Relaxed structures: Al4PSb3

One point defect at a time was put into Al4PSb3: Sb-on-P antisite; Sb vacancy (site 3 of 3). The perfect cell has 32 atoms. Its lattice was held, and the atoms relaxed.

A neutral Sb-on-P antisite in Al4PSb3 (R3m), 32-atom cell, relaxed in r2SCAN:
{"group": "R3m", "cell": {"a": 8.489, "c": 41.677}, "sites": [["Al", "3a", 0, 0, 0.2498], ["Al", "3a", 0, 0, 0.5043], ["Al", "3a", 0, 0, 0.7501], ["Al", "3a", 0, 0, 0.9984], ["Al", "9b", 0.0007, 0.5004, 0.7517], ["Al", "9b", 0.0203, 0.5101, 0.5039], ["Al", "9b", 0.1673, 0.3346, 0.332], ["Al", "9b", 0.1674, 0.3347, 0.5778], ["P", "9b", 0.1671, 0.3343, 0.5206], ["Sb", "3a", 0, 0, 0.1873], ["Sb", "3a", 0, 0, 0.4407], ["Sb", "3a", 0, 0, 0.6874], ["Sb", "3a", 0, 0, 0.9344], ["Sb", "9b", 0.0038, 0.5019, 0.4403], ["Sb", "9b", 0.1667, 0.3333, 0.0211], ["Sb", "9b", 0.1694, 0.3387, 0.2685]]}

A neutral Sb-on-P antisite in Al4PSb3 (R3m), 32-atom cell, relaxed in PBEsol:
{"group": "R3m", "cell": {"a": 8.463, "c": 41.549}, "sites": [["Al", "3a", 0, 0, 0.2498], ["Al", "3a", 0, 0, 0.5045], ["Al", "3a", 0, 0, 0.7501], ["Al", "3a", 0, 0, 0.9983], ["Al", "9b", 0.0009, 0.5005, 0.7517], ["Al", "9b", 0.0207, 0.5103, 0.5041], ["Al", "9b", 0.1673, 0.3345, 0.3319], ["Al", "9b", 0.1674, 0.3348, 0.5777], ["P", "9b", 0.1668, 0.3337, 0.5204], ["Sb", "3a", 0, 0, 0.1871], ["Sb", "3a", 0, 0, 0.4408], ["Sb", "3a", 0, 0, 0.6874], ["Sb", "3a", 0, 0, 0.9344], ["Sb", "9b", 0.004, 0.502, 0.4404], ["Sb", "9b", 0.1667, 0.3333, 0.0212], ["Sb", "9b", 0.1695, 0.3391, 0.2685]]}

A neutral Sb vacancy (site 3 of 3) in Al4PSb3 (R3m), 32-atom cell, relaxed in r2SCAN:
{"group": "R3m", "cell": {"a": 8.489, "c": 41.677}, "sites": [["Al", "3a", 0, 0, 0.2448], ["Al", "3a", 0, 0, 0.5059], ["Al", "3a", 0, 0, 0.7518], ["Al", "3a", 0, 0, 0.987], ["Al", "9b", 0.0005, 0.5002, 0.5056], ["Al", "9b", 0.0029, 0.5015, 0.9993], ["Al", "9b", 0.0038, 0.5019, 0.7505], ["Al", "9b", 0.1715, 0.343, 0.58], ["P", "3a", 0, 0, 0.1879], ["P", "9b", 0.1688, 0.3376, 0.5225], ["Sb", "3a", 0, 0, 0.4398], ["Sb", "3a", 0, 0, 0.6879], ["Sb", "9b", 0.0011, 0.5006, 0.9353], ["Sb", "9b", 0.0134, 0.5067, 0.6857], ["Sb", "9b", 0.1668, 0.3337, 0.7747]]}

A neutral Sb vacancy (site 3 of 3) in Al4PSb3 (R3m), 32-atom cell, relaxed in PBEsol:
{"group": "R3m", "cell": {"a": 8.463, "c": 41.549}, "sites": [["Al", "3a", 0, 0, 0.2449], ["Al", "3a", 0, 0, 0.5062], ["Al", "3a", 0, 0, 0.7518], ["Al", "3a", 0, 0, 0.9832], ["Al", "9b", 0.0004, 0.5002, 0.5059], ["Al", "9b", 0.0046, 0.5023, 0.9998], ["Al", "9b", 0.0051, 0.5026, 0.7501], ["Al", "9b", 0.1726, 0.3453, 0.5804], ["P", "3a", 0, 0, 0.1878], ["P", "9b", 0.169, 0.3379, 0.5227], ["Sb", "3a", 0, 0, 0.4394], ["Sb", "3a", 0, 0, 0.6879], ["Sb", "9b", 0.0012, 0.5006, 0.9357], ["Sb", "9b", 0.0197, 0.5098, 0.6851], ["Sb", "9b", 0.1669, 0.3338, 0.7749]]}
